Monoclinic Cd3Mg3TeS3Se2 from first principles

This crystal was derived from Cd3Zn3S4Se2 (Cm; itself made from ZnS by substitution) by replacing 25% of the S by Te in an ordered pattern, then replacing Zn by Mg.

r2SCAN: meta-GGA DFT (our DFT code), gave the structure
G0W0@r2SCAN: many-body GW (VASP), at the r2SCAN geometry

Computing times, on virtual CPUs of a shared Intel Xeon server
Method | k-points | One run
r2SCAN (our DFT code) | 8×4×8 | 2.1 min on 12 CPUs
revM06 (VASP) | 4×2×4 | not given
HSE06 (VASP) | 4×2×4 | not given
G0W0@r2SCAN (VASP) | 3×2×3 | not given
evGW0@r2SCAN (VASP) | 2×1×2 | not given
One run is the wall time to compute the 12-atom cell from scratch, at fixed geometry with those k-points, plus any analysis of its bands, orbitals and charges, which differs between methods.

The G0W0@r2SCAN gap is rough, as its basis and k-mesh aren't fully converged. Spin-orbit coupling is left out of the properties listed below, though the crystal holds Te. The formation energy's elemental references include the S8 molecule.

The crystal is monoclinic, Cm (No. 8), with a = 18.389 Å, b = 4.246 Å, c = 8.466 Å, β = 103.5°. Its sites are Te 2a (0.7507, 0, 0.135); S 2a (0.4195, 0, 0.459), 2a (0.0804, 0, 0.289), 2a (0.0785, 0, 0.790); Mg 2a (0.0069, 0, 0.002), 2a (0.6530, 0, 0.337), 2a (0.3472, 0, 0.177); Se 2a (0.7458, 0, 0.615), 2a (0.4249, 0, 0.961); Cd 2a (0.3349, 0, 0.662), 2a (0.9990, 0, 0.500), 2a (0.6593, 0, 0.824).

At 0 K, the machine-learned potential SevenNet-l3i5 finds no imaginary vibration in a supercell of 24 atoms.

Property | r2SCAN | G0W0@r2SCAN
Band gap (eV) | 1.72 | 2.64
Formation energy (eV/atom) | −1.096 | n/a
Volume per atom (Å³) | 26.78 | n/a
Harmonic-mean electron mass (m_e) | 0.198 | n/a

In r2SCAN the gap is direct; the valence edge is mainly Te p. The self-consistent evGW0@r2SCAN in the program VASP gives a band gap of 2.68 eV. revM06 typically makes a semiconductor's gap 1.3 eV too wide. The hybrid revM06 in the program VASP disagrees on the band gap, giving 3.50 eV. Local-orbital PBEsol in the program CP2K has no result, as it failed a test of convergence.